Relaxed structures: ScPd6Ge2

In ScPd6Ge2, a fraction x of the Ge atoms was replaced by Pb. Every composition used one cell of 9 atoms with 2 of these sites, and the atoms and the lattice relaxed.

ScPd6Ge2 (P-62m), relaxed in WC (GPAW):
{"group": "P-62m", "cell": {"a": 7.245, "c": 3.012}, "sites": [["Ge", "2d", "1/3", "2/3", 0.5], ["Pd", "3f", 0, 0.3647, 0], ["Pd", "3g", 0, 0.6932, 0.5], ["Sc", "1a", 0, 0, 0]]}

ScPd6Ge2 (P-62m), relaxed in SCAN+rVV10 (VASP):
{"group": "P-62m", "cell": {"a": 7.209, "c": 3.029}, "sites": [["Ge", "2d", "1/3", "2/3", 0.5], ["Pd", "3f", 0, 0.3655, 0], ["Pd", "3g", 0, 0.6925, 0.5], ["Sc", "1a", 0, 0, 0]]}

ScPd6Ge2 (P-62m), relaxed in HISS (our DFT code):
{"group": "P-62m", "cell": {"a": 7.183, "c": 3.085}, "sites": [["Ge", "2d", "1/3", "2/3", 0.5], ["Pd", "3f", 0, 0.3687, 0], ["Pd", "3g", 0, 0.6958, 0.5], ["Sc", "1a", 0, 0, 0]]}

ScPd6PbGe (P-6), relaxed in PBEsol (our DFT code):
{"group": "P-6", "cell": {"a": 7.406, "c": 3.055}, "sites": [["Ge", "1f", "2/3", "1/3", 0.5], ["Pb", "1d", "1/3", "2/3", 0.5], ["Pd", "3j", 0.3747, 0.0197, 0], ["Pd", "3k", 0.3025, 0.2925, 0.5], ["Sc", "1a", 0, 0, 0]]}

ScPd6PbGe (P-6), relaxed in WC (GPAW):
{"group": "P-6", "cell": {"a": 7.418, "c": 3.072}, "sites": [["Ge", "1f", "2/3", "1/3", 0.5], ["Pb", "1d", "1/3", "2/3", 0.5], ["Pd", "3j", 0.3744, 0.0191, 0], ["Pd", "3k", 0.3025, 0.2922, 0.5], ["Sc", "1a", 0, 0, 0]]}

ScPd6PbGe (P-6), relaxed in r2SCAN+rVV10 (our DFT code):
{"group": "P-6", "cell": {"a": 7.403, "c": 3.092}, "sites": [["Ge", "1f", "2/3", "1/3", 0.5], ["Pb", "1d", "1/3", "2/3", 0.5], ["Pd", "3j", 0.3769, 0.0211, 0], ["Pd", "3k", 0.3002, 0.291, 0.5], ["Sc", "1a", 0, 0, 0]]}

ScPd6PbGe (P-6), relaxed in SCAN+rVV10 (VASP):
{"group": "P-6", "cell": {"a": 7.391, "c": 3.087}, "sites": [["Ge", "1f", "2/3", "1/3", 0.5], ["Pb", "1d", "1/3", "2/3", 0.5], ["Pd", "3j", 0.3771, 0.0216, 0], ["Pd", "3k", 0.3027, 0.2923, 0.5], ["Sc", "1a", 0, 0, 0]]}

ScPd6PbGe (P-6), relaxed in HISS (our DFT code):
{"group": "P-6", "cell": {"a": 7.357, "c": 3.154}, "sites": [["Ge", "1f", "2/3", "1/3", 0.5], ["Pb", "1d", "1/3", "2/3", 0.5], ["Pd", "3j", 0.3842, 0.0242, 0], ["Pd", "3k", 0.296, 0.2882, 0.5], ["Sc", "1a", 0, 0, 0]]}

ScPd6PbGe (P-6), relaxed in HSE06 (our DFT code):
{"group": "P-6", "cell": {"a": 7.388, "c": 3.146}, "sites": [["Ge", "1f", "2/3", "1/3", 0.5], ["Pb", "1d", "1/3", "2/3", 0.5], ["Pd", "3j", 0.3815, 0.0232, 0], ["Pd", "3k", 0.2979, 0.2892, 0.5], ["Sc", "1a", 0, 0, 0]]}

ScPd6Pb2 (P-62m), relaxed in SCAN+rVV10 (VASP):
{"group": "P-62m", "cell": {"a": 7.61, "c": 3.105}, "sites": [["Pb", "2d", "1/3", "2/3", 0.5], ["Pd", "3f", 0, 0.3506, 0], ["Pd", "3g", 0, 0.7111, 0.5], ["Sc", "1a", 0, 0, 0]]}

ScPd6Pb2 (P-62m), relaxed in HISS (our DFT code):
{"group": "P-62m", "cell": {"a": 7.56, "c": 3.182}, "sites": [["Pb", "2d", "1/3", "2/3", 0.5], ["Pd", "3f", 0, 0.3583, 0], ["Pd", "3g", 0, 0.7154, 0.5], ["Sc", "1a", 0, 0, 0]]}
